Tetragonal Fe2Pt3Ni3 from first principles

The starting structure is that of Ni3Fe (Pm-3m), with half of the Ni replaced by Pt in one ordered arrangement.

Structure relaxed by PBE in the program GPAW. Also run on that structure: vdW-DF-cx (VASP). Relaxed separately: the machine-learned potential MACE-MPA-0.

Computing times, on virtual CPUs of a shared server
Method | k-points | One run
PBE (GPAW) | 10×10×5 | 3.8 min on 8 CPUs
vdW-DF-cx (VASP) | 10×10×5 | not given
MACE-MPA-0 | n/a | under 1 s on 1 CPU
One run is the wall time to compute the 8-atom cell from scratch, at fixed geometry with those k-points, plus any analysis of its bands, orbitals and charges, which differs between methods.

The density of states is a broadened average over interpolated bands, and can be 20% or more from the value at the Fermi level itself. Bulk Fe2Pt3Ni3 was computed with parallel spins. At its relaxed geometry under PBE, one antiparallel start ends within 15 meV per magnetic atom, so the true order is left open. The k-mesh alone can make changes of about 3% in the density of states, so its trend here is hardly resolved.

The crystal is tetragonal (P4mm). Its primitive cell in extended XYZ format, in Å:
8
Lattice="3.7957 0 0 0 3.7957 0 0 0 7.3073" pbc="T T T"
Fe 0 0 0.128
Fe 0 0 3.522
Ni 1.898 0 1.9
Ni 0 1.898 1.9
Ni 1.898 1.898 3.545
Pt 1.898 1.898 0.138
Pt 1.898 0 5.395
Pt 0 1.898 5.395

Property | Method and value
Formation energy (eV/atom) | PBE gives −0.141, MACE-MPA-0 gives −0.151
Bulk modulus (GPa) | MACE-MPA-0 gives 224
Density of states within 0.4 eV of E_F (states/eV per atom) | PBE gives 0.95, vdW-DF-cx gives 1.03

At 0 K, MACE-MPA-0 finds no imaginary vibration in a supercell of 32 atoms.